Orthorhombic Sn8S2Se3Te3 from first principles

This crystal was built from Pb8S2Se3Te3 (Pmm2; itself made from Pb4SSe3 by substitution) by replacing Pb by Sn.

VASP relaxed the cell in PBE, with PBE PAW potentials (S, Se, Sn_d, Te), a 450 eV cutoff, Gaussian smearing of 0.1 eV. That geometry also served for the hybrid HSE06@PBE (GPAW). A copy was also relaxed with the machine-learned potential SevenNet-l3i5.

Computing times, on virtual CPUs of a shared server
Method | k-points | One run
PBE (VASP) | 7×4×3 | not given
r2SCAN (VASP) | 7×4×3 | not given
HSE06@PBE (GPAW) | 4×2×2 | 6.2 min on 8 CPUs
SevenNet-l3i5 | n/a | 1 s on 1 CPU
One run is the wall time to compute the 16-atom cell from scratch, at fixed geometry with those k-points, plus any analysis of its bands, orbitals and charges, which differs between methods.

A machine-learned potential finds that this structure, once disturbed, distorts and gains at least 10 meV per atom. The HSE06@PBE k-mesh misses a band edge, which was reached by a step of 0.47 eV along the PBE bands. Spin-orbit coupling is left out of the properties listed below, though the crystal holds Te. The formation energy's elemental references include the S8 molecule. A review of the runs doubts the band gap from HSE06@PBE (GPAW), as the step to a band edge, which was taken from another method's bands, may not hold here.

The crystal is orthorhombic (Pmm2). Its primitive cell in POSCAR format:
Sn8S2Se3Te3
1.0
0 0 -4.3545
0 8.7042 0
12.5741 0 0
S Se Te Sn
2 3 3 8
Direct
0 0.7496 0.4916
0 0.2504 0.4916
0 0.7495 0.9847
0.5 0.5 0.739
0 0.2505 0.9847
0.5 0 0.7411
0.5 0 0.241
0.5 0.5 0.2411
0 0.7386 0.7607
0.5 0 0.9976
0 0.7494 0.2789
0.5 0 0.5008
0 0.2614 0.7607
0.5 0.5 0.9972
0 0.2506 0.2789
0.5 0.5 0.5103

At 0 K, SevenNet-l3i5 finds it unstable, with imaginary vibration at the zone centre (down to 85i cm⁻¹).

Band gap (eV): HSE06@PBE gives 0.07
Formation energy (eV/atom): PBE gives −0.336, SevenNet-l3i5 gives −0.351
Volume per atom (Å³): PBE gives 29.79, SevenNet-l3i5 gives 29.38